Relaxed structures: NiSi2

In NiSi2, one Ni atom in 16 was replaced by Cr or W. All runs used one cell of 48 atoms, in which the atoms and the lattice relaxed.

NiSi2 (Fm-3m), relaxed in HSE12s:
{"group": "Fm-3m", "cell": {"a": 5.358}, "sites": [["Ni", "4a", 0, 0, 0], ["Si", "8c", 0.25, 0.25, 0.25]]}

Cr substituting for Ni in NiSi2 (Fm-3m), 1 in 16, relaxed in r2SCAN:
{"group": "Im-3m", "cell": {"a": 10.76}, "sites": [["Cr", "2a", 0, 0, 0], ["Ni", "6b", 0, 0, 0.5], ["Ni", "24h", 0, 0.2532, 0.2532], ["Si", "16f", 0.1246, 0.1246, 0.1246], ["Si", "48k", 0.124, 0.124, 0.3734]]}

Cr substituting for Ni in NiSi2 (Fm-3m), 1 in 16, relaxed in PBEsol:
{"group": "Im-3m", "cell": {"a": 10.77}, "sites": [["Cr", "2a", 0, 0, 0], ["Ni", "6b", 0, 0, 0.5], ["Ni", "24h", 0, 0.2533, 0.2533], ["Si", "16f", 0.1247, 0.1247, 0.1247], ["Si", "48k", 0.124, 0.124, 0.3733]]}

Cr substituting for Ni in NiSi2 (Fm-3m), 1 in 16, relaxed in HSE06:
{"group": "Im-3m", "cell": {"a": 10.74}, "sites": [["Cr", "2a", 0, 0, 0], ["Ni", "6b", 0, 0, 0.5], ["Ni", "24h", 0, 0.2537, 0.2537], ["Si", "16f", 0.1246, 0.1246, 0.1246], ["Si", "48k", 0.1237, 0.1237, 0.3732]]}

Cr substituting for Ni in NiSi2 (Fm-3m), 1 in 16, relaxed in HSE12s:
{"group": "Im-3m", "cell": {"a": 10.711}, "sites": [["Cr", "2a", 0, 0, 0], ["Ni", "6b", 0, 0, 0.5], ["Ni", "24h", 0, 0.2539, 0.2539], ["Si", "16f", 0.1247, 0.1247, 0.1247], ["Si", "48k", 0.1237, 0.1237, 0.3731]]}

W substituting for Ni in NiSi2 (Fm-3m), 1 in 16, relaxed in r2SCAN:
{"group": "Im-3m", "cell": {"a": 10.822}, "sites": [["Ni", "6b", 0, 0, 0.5], ["Ni", "24h", 0, 0.2554, 0.2554], ["Si", "16f", 0.1304, 0.1304, 0.1304], ["Si", "48k", 0.1233, 0.1233, 0.3737], ["W", "2a", 0, 0, 0]]}

W substituting for Ni in NiSi2 (Fm-3m), 1 in 16, relaxed in PBEsol:
{"group": "Im-3m", "cell": {"a": 10.827}, "sites": [["Ni", "6b", 0, 0, 0.5], ["Ni", "24h", 0, 0.2553, 0.2553], ["Si", "16f", 0.1304, 0.1304, 0.1304], ["Si", "48k", 0.1233, 0.1233, 0.3737], ["W", "2a", 0, 0, 0]]}

W substituting for Ni in NiSi2 (Fm-3m), 1 in 16, relaxed in HSE06:
{"group": "Im-3m", "cell": {"a": 10.806}, "sites": [["Ni", "6b", 0, 0, 0.5], ["Ni", "24h", 0, 0.256, 0.256], ["Si", "16f", 0.1306, 0.1306, 0.1306], ["Si", "48k", 0.1231, 0.1231, 0.3735], ["W", "2a", 0, 0, 0]]}

W substituting for Ni in NiSi2 (Fm-3m), 1 in 16, relaxed in HSE12s:
{"group": "Im-3m", "cell": {"a": 10.779}, "sites": [["Ni", "6b", 0, 0, 0.5], ["Ni", "24h", 0, 0.2562, 0.2562], ["Si", "16f", 0.1308, 0.1308, 0.1308], ["Si", "48k", 0.123, 0.123, 0.3734], ["W", "2a", 0, 0, 0]]}
